Relaxed structures: ZrNiSi

Films of ZrNiSi with (001) faces were cut to different thicknesses. Each has the bulk's composition, and bare surfaces. Indices refer to the conventional cell of the ordered crystal (I4/mmm). The in-plane lattice was held at the bulk's, and all atoms relaxed.

ZrNiSi (I4/mmm), relaxed in rMS-RPBEl (VASP):
{"group": "I4/mmm", "cell": {"a": 3.74, "c": 12.966}, "sites": [["Ni", "4c", 0, 0.5, 0], ["Si", "4e", 0, 0, 0.3878], ["Zr", "4e", 0, 0, 0.1688]]}

The (001) surface of ZrNiSi (I4/mmm), 6.5 Å film, relaxed in r2SCAN (VASP):
6
Lattice="3.7366 0 0 0 3.7366 0 0 0 17.3642" pbc="T T F"
Zr 1.868 1.868 6.617
Si 0 0 7.195
Ni 1.868 0 8.682
Ni 0 1.868 8.682
Si 0 0 10.169
Zr 1.868 1.868 10.747

The (001) surface of ZrNiSi (I4/mmm), 6.5 Å film, relaxed in PBEsol (Quantum ESPRESSO):
6
Lattice="3.7101 0 0 0 3.7101 0 0 0 17.3642" pbc="T T F"
Zr 1.855 1.855 6.608
Si 0 0 7.188
Ni 1.855 0 8.682
Ni 0 1.855 8.682
Si 0 0 10.177
Zr 1.855 1.855 10.756

The (001) surface of ZrNiSi (I4/mmm), 6.5 Å film, relaxed in rMS-RPBEl (VASP):
6
Lattice="3.7395 0 0 0 3.7395 0 0 0 17.3642" pbc="T T F"
Zr 1.87 1.87 6.604
Si 0 0 7.181
Ni 1.87 0 8.682
Ni 0 1.87 8.682
Si 0 0 10.183
Zr 1.87 1.87 10.76

The (001) surface of ZrNiSi (I4/mmm), 12.9 Å film, relaxed in rMS-RPBEl (VASP):
12
Lattice="3.7395 0 0 0 3.7395 0 0 0 23.8148" pbc="T T F"
Zr 1.87 1.87 6.645
Si 0 0 7.16
Ni 1.87 0 8.64
Ni 0 1.87 8.64
Si 0 0 10.086
Zr 1.87 1.87 10.899
Zr 0 0 12.916
Si 1.87 1.87 13.729
Ni 1.87 0 15.175
Ni 0 1.87 15.175
Si 1.87 1.87 16.654
Zr 0 0 17.17

The (001) surface of ZrNiSi (I4/mmm), 19.4 Å film, relaxed in r2SCAN (VASP):
18
Lattice="3.7366 0 0 0 3.7366 0 0 0 30.2653" pbc="T T F"
Zr 1.868 1.868 6.645
Si 0 0 7.165
Ni 1.868 0 8.631
Ni 0 1.868 8.631
Si 0 0 10.079
Zr 1.868 1.868 10.872
Zr 0 0 12.927
Si 1.868 1.868 13.7
Ni 1.868 0 15.133
Ni 0 1.868 15.133
Si 1.868 1.868 16.566
Zr 0 0 17.339
Zr 1.868 1.868 19.394
Si 0 0 20.187
Ni 1.868 0 21.635
Ni 0 1.868 21.635
Si 0 0 23.1
Zr 1.868 1.868 23.621

The (001) surface of ZrNiSi (I4/mmm), 19.4 Å film, relaxed in PBEsol (Quantum ESPRESSO):
18
Lattice="3.7101 0 0 0 3.7101 0 0 0 30.2653" pbc="T T F"
Zr 1.855 1.855 6.665
Si 0 0 7.181
Ni 1.855 0 8.661
Ni 0 1.855 8.661
Si 0 0 10.124
Zr 1.855 1.855 10.896
Zr 0 0 12.931
Si 1.855 1.855 13.687
Ni 1.855 0 15.133
Ni 0 1.855 15.133
Si 1.855 1.855 16.578
Zr 0 0 17.334
Zr 1.855 1.855 19.369
Si 0 0 20.141
Ni 1.855 0 21.605
Ni 0 1.855 21.605
Si 0 0 23.084
Zr 1.855 1.855 23.6

The (001) surface of ZrNiSi (I4/mmm), 19.4 Å film, relaxed in rMS-RPBEl (VASP):
18
Lattice="3.7395 0 0 0 3.7395 0 0 0 30.2653" pbc="T T F"
Zr 1.87 1.87 6.639
Si 0 0 7.155
Ni 1.87 0 8.637
Ni 0 1.87 8.637
Si 0 0 10.093
Zr 1.87 1.87 10.872
Zr 0 0 12.931
Si 1.87 1.87 13.69
Ni 1.87 0 15.133
Ni 0 1.87 15.133
Si 1.87 1.87 16.576
Zr 0 0 17.334
Zr 1.87 1.87 19.393
Si 0 0 20.172
Ni 1.87 0 21.628
Ni 0 1.87 21.628
Si 0 0 23.11
Zr 1.87 1.87 23.626
